Relaxed structures from a DFT study of Si (Fd-3m) with As on 3.12% of the Si sites (1.5×10²¹ cm⁻³); periodic array of neutral dopants, at the undoped r2SCAN lattice

They can include metastable forms, forms that only their symmetry keeps from distorting, and reference structures, such as a clean host or a free molecule. Many lattices were held, and may come from another functional.

A doped cell (Si31As), relaxed in r2SCAN on the undoped crystal's lattice:
{"group": "I-43m", "cell": {"a": 10.889}, "sites": [["As", "2a", 0, 0, 0], ["Si", "6b", 0, 0, 0.5], ["Si", "8c", 0.1286, 0.1286, 0.8714], ["Si", "24g", 0.0014, 0.2506, 0.2506], ["Si", "24g", 0.1247, 0.375, 0.625]]}
